MoPtGa (Cmmm)

MoPtGa was built from MoPtAl (Cmmm; itself made from TiAl2 by substitution) by replacing Al by Ga.

We optimised the atoms and lattice with plane-wave r2SCAN in our DFT code, keeping the symmetry. For comparison we relaxed it with the hybrid HSE06 (our DFT code), PBEsol (our DFT code) and the hybrid HISS+SOC (our DFT code).

Computing times, on virtual CPUs of a shared AMD EPYC server
Method | k-points | One run
r2SCAN (our DFT code) | 10×10×9 | 65 s on 1 CPU
r2SCAN (VASP) | 10×10×9 | not given
PBEsol (our DFT code) | 10×10×9 | 47 s on 1 CPU
OFR2 (VASP) | 10×10×9 | not given
r2SCAN (our DFT code, second run) | 10×10×9 | 41 s on 1 CPU
HISS+SOC (our DFT code) | 8×8×7 | 1.8 min on 16 CPUs
HSE06 (our DFT code) | 8×8×7 | 36 s on 6 CPUs
One run is the wall time to compute the 6-atom cell from scratch, at fixed geometry with those k-points, plus any analysis of its bands, orbitals and charges, which differs between methods.

HSE06 tends to make a metal's bands too wide and its moments too large, so a GGA is often nearer to measurement. HISS+SOC tends to make a metal's bands too wide and its moments too large, so a GGA is often nearer to measurement. HISS is a doubly range-separated hybrid on PBE, with exact exchange only at middle range. The density of states is a broadened average over interpolated bands, and can be 20% or more from the value at the Fermi level itself.

Orthorhombic, Cmmm (No. 65), with a = 3.877 Å, b = 11.772 Å, c = 4.010 Å
Ga 4j (0, 0.3477, 1/2)
Mo 4i (0, 0.1819, 0)
Pt 2b (0, 1/2, 0), 2d (0, 0, 1/2)

At 0 K, PBEsol finds no imaginary vibration at the zone centre, though HSE06 finds it unstable, with imaginary vibration at the zone centre (down to 61i cm⁻¹).

Property | Method and value
Formation energy (eV/atom) | r2SCAN gives −0.231, HSE06 gives −0.292, PBEsol gives −0.230
Volume per atom (Å³) | r2SCAN gives 15.25, HSE06 gives 15.15, PBEsol gives 14.99, HISS+SOC gives 14.93
Bulk modulus (GPa) | PBEsol gives 213
Density of states at E_F (states/eV per atom) | r2SCAN gives 0.53, HSE06 gives 0.26, PBEsol gives 0.60, HISS+SOC gives 0.25
Shear modulus (GPa) | PBEsol gives 53
Debye temperature from elasticity (K) | PBEsol gives 271
Highest phonon at Γ (cm⁻¹) | HSE06 gives 279, PBEsol gives 273

It has no band gap in r2SCAN. It has none in HISS+SOC or HSE06 either. The machine-learned potential SevenNet-l3i5 disagrees on the highest TO phonon at Γ, giving 203 cm⁻¹.